Relaxed structures: Zn2PBr

In Zn2PBr, every P atom was replaced by As or Sb. Each began in the structure of Zn2PBr, and the atoms and the lattice relaxed within its symmetry.

Zn2AsBr (P-4m2), relaxed in r2SCAN (VASP):
{"group": "P-4m2", "cell": {"a": 4.183, "c": 5.657}, "sites": [["As", "1a", 0, 0, 0], ["Br", "1c", 0.5, 0.5, 0.5], ["Zn", "2g", 0, 0.5, 0.197]]}

Zn2SbBr (P-4m2), relaxed in r2SCAN (VASP):
{"group": "P-4m2", "cell": {"a": 4.498, "c": 5.592}, "sites": [["Br", "1c", 0.5, 0.5, 0.5], ["Sb", "1a", 0, 0, 0], ["Zn", "2g", 0, 0.5, 0.2159]]}

Zn2AsBr (P-4m2), held on the lattice of Zn2PBr, relaxed in PBEsol (VASP):
{"group": "P-4m2", "cell": {"a": 4.038, "c": 5.582}, "sites": [["As", "1a", 0, 0, 0], ["Br", "1c", 0.5, 0.5, 0.5], ["Zn", "2g", 0, 0.5, 0.2059]]}

Zn2AsBr (P-4m2), held on the lattice of Zn2PBr, relaxed in r2SCAN (VASP):
{"group": "P-4m2", "cell": {"a": 4.05, "c": 5.658}, "sites": [["As", "1a", 0, 0, 0], ["Br", "1c", 0.5, 0.5, 0.5], ["Zn", "2g", 0, 0.5, 0.2031]]}
